Relaxed structures: Sr2PdAg

In Sr2PdAg, every Pd atom was replaced by Cu, Rh or Au. Each began in the structure of Sr2PdAg, and the atoms and the lattice relaxed within its symmetry.

Sr2PdAg (P4/mmm), relaxed in LDA (VASP):
{"group": "P4/mmm", "cell": {"a": 3.688, "c": 7.403}, "sites": [["Ag", "1d", 0.5, 0.5, 0.5], ["Pd", "1c", 0.5, 0.5, 0], ["Sr", "2g", 0, 0, 0.2357]]}

Sr2PdAg (P4/mmm), relaxed in TM (VASP):
{"group": "P4/mmm", "cell": {"a": 3.773, "c": 7.578}, "sites": [["Ag", "1d", 0.5, 0.5, 0.5], ["Pd", "1c", 0.5, 0.5, 0], ["Sr", "2g", 0, 0, 0.2358]]}

Sr2PdAg (P4/mmm), relaxed in MS2 (GPAW):
{"group": "P4/mmm", "cell": {"a": 3.798, "c": 7.643}, "sites": [["Ag", "1d", 0.5, 0.5, 0.5], ["Pd", "1c", 0.5, 0.5, 0], ["Sr", "2g", 0, 0, 0.2354]]}

Sr2PdAg (P4/mmm), relaxed in HISS (our DFT code):
{"group": "P4/mmm", "cell": {"a": 3.852, "c": 7.765}, "sites": [["Ag", "1d", 0.5, 0.5, 0.5], ["Pd", "1c", 0.5, 0.5, 0], ["Sr", "2g", 0, 0, 0.233]]}

Sr2PdAg (P4/mmm), relaxed in HSE06 (our DFT code):
{"group": "P4/mmm", "cell": {"a": 3.838, "c": 7.763}, "sites": [["Ag", "1d", 0.5, 0.5, 0.5], ["Pd", "1c", 0.5, 0.5, 0], ["Sr", "2g", 0, 0, 0.2326]]}

Sr2CuAg (P4/mmm), relaxed in PBEsol (our DFT code):
{"group": "P4/mmm", "cell": {"a": 3.761, "c": 7.554}, "sites": [["Ag", "1d", 0.5, 0.5, 0.5], ["Cu", "1c", 0.5, 0.5, 0], ["Sr", "2g", 0, 0, 0.2409]]}

Sr2CuAg (P4/mmm), relaxed in LDA (VASP):
{"group": "P4/mmm", "cell": {"a": 3.697, "c": 7.428}, "sites": [["Ag", "1d", 0.5, 0.5, 0.5], ["Cu", "1c", 0.5, 0.5, 0], ["Sr", "2g", 0, 0, 0.2411]]}

Sr2CuAg (P4/mmm), relaxed in MS2 (GPAW):
{"group": "P4/mmm", "cell": {"a": 3.816, "c": 7.67}, "sites": [["Ag", "1d", 0.5, 0.5, 0.5], ["Cu", "1c", 0.5, 0.5, 0], ["Sr", "2g", 0, 0, 0.2413]]}

Sr2CuAg (P4/mmm), relaxed in HISS (our DFT code):
{"group": "P4/mmm", "cell": {"a": 3.915, "c": 7.878}, "sites": [["Ag", "1d", 0.5, 0.5, 0.5], ["Cu", "1c", 0.5, 0.5, 0], ["Sr", "2g", 0, 0, 0.2429]]}

Sr2CuAg (P4/mmm), relaxed in HSE06 (our DFT code):
{"group": "P4/mmm", "cell": {"a": 3.9, "c": 7.85}, "sites": [["Ag", "1d", 0.5, 0.5, 0.5], ["Cu", "1c", 0.5, 0.5, 0], ["Sr", "2g", 0, 0, 0.2426]]}

Sr2RhAg (P4/mmm), relaxed in PBEsol (our DFT code):
{"group": "P4/mmm", "cell": {"a": 3.588, "c": 7.785}, "sites": [["Ag", "1d", 0.5, 0.5, 0.5], ["Rh", "1c", 0.5, 0.5, 0], ["Sr", "2g", 0, 0, 0.2249]]}

Sr2RhAg (P4/mmm), relaxed in LDA (VASP):
{"group": "P4/mmm", "cell": {"a": 3.537, "c": 7.668}, "sites": [["Ag", "1d", 0.5, 0.5, 0.5], ["Rh", "1c", 0.5, 0.5, 0], ["Sr", "2g", 0, 0, 0.2263]]}

Sr2RhAg (P4/mmm), relaxed in TM (VASP):
{"group": "P4/mmm", "cell": {"a": 3.624, "c": 7.803}, "sites": [["Ag", "1d", 0.5, 0.5, 0.5], ["Rh", "1c", 0.5, 0.5, 0], ["Sr", "2g", 0, 0, 0.2264]]}

Sr2RhAg (P4/mmm), relaxed in MS2 (GPAW):
{"group": "P4/mmm", "cell": {"a": 3.651, "c": 7.859}, "sites": [["Ag", "1d", 0.5, 0.5, 0.5], ["Rh", "1c", 0.5, 0.5, 0], ["Sr", "2g", 0, 0, 0.2263]]}

Sr2RhAg (P4/mmm), relaxed in HISS (our DFT code):
{"group": "P4/mmm", "cell": {"a": 3.672, "c": 7.944}, "sites": [["Ag", "1d", 0.5, 0.5, 0.5], ["Rh", "1c", 0.5, 0.5, 0], ["Sr", "2g", 0, 0, 0.2216]]}

Sr2RhAg (P4/mmm), relaxed in HSE06 (our DFT code):
{"group": "P4/mmm", "cell": {"a": 3.67, "c": 7.95}, "sites": [["Ag", "1d", 0.5, 0.5, 0.5], ["Rh", "1c", 0.5, 0.5, 0], ["Sr", "2g", 0, 0, 0.2223]]}

Sr2AuAg (P4/mmm), relaxed in PBEsol (our DFT code):
{"group": "P4/mmm", "cell": {"a": 3.795, "c": 7.59}, "sites": [["Ag", "1d", 0.5, 0.5, 0.5], ["Au", "1c", 0.5, 0.5, 0], ["Sr", "2g", 0, 0, 0.2413]]}

Sr2AuAg (P4/mmm), relaxed in LDA (VASP):
{"group": "P4/mmm", "cell": {"a": 3.739, "c": 7.473}, "sites": [["Ag", "1d", 0.5, 0.5, 0.5], ["Au", "1c", 0.5, 0.5, 0], ["Sr", "2g", 0, 0, 0.2422]]}

Sr2AuAg (P4/mmm), relaxed in TM (VASP):
{"group": "P4/mmm", "cell": {"a": 3.82, "c": 7.636}, "sites": [["Ag", "1d", 0.5, 0.5, 0.5], ["Au", "1c", 0.5, 0.5, 0], ["Sr", "2g", 0, 0, 0.242]]}

Sr2AuAg (P4/mmm), relaxed in MS2 (GPAW):
{"group": "P4/mmm", "cell": {"a": 3.843, "c": 7.696}, "sites": [["Ag", "1d", 0.5, 0.5, 0.5], ["Au", "1c", 0.5, 0.5, 0], ["Sr", "2g", 0, 0, 0.2411]]}

Sr2AuAg (P4/mmm), relaxed in HISS (our DFT code):
{"group": "P4/mmm", "cell": {"a": 3.902, "c": 7.908}, "sites": [["Ag", "1d", 0.5, 0.5, 0.5], ["Au", "1c", 0.5, 0.5, 0], ["Sr", "2g", 0, 0, 0.2374]]}

Sr2AuAg (P4/mmm), relaxed in HSE06 (our DFT code):
{"group": "P4/mmm", "cell": {"a": 3.896, "c": 7.882}, "sites": [["Ag", "1d", 0.5, 0.5, 0.5], ["Au", "1c", 0.5, 0.5, 0], ["Sr", "2g", 0, 0, 0.2381]]}
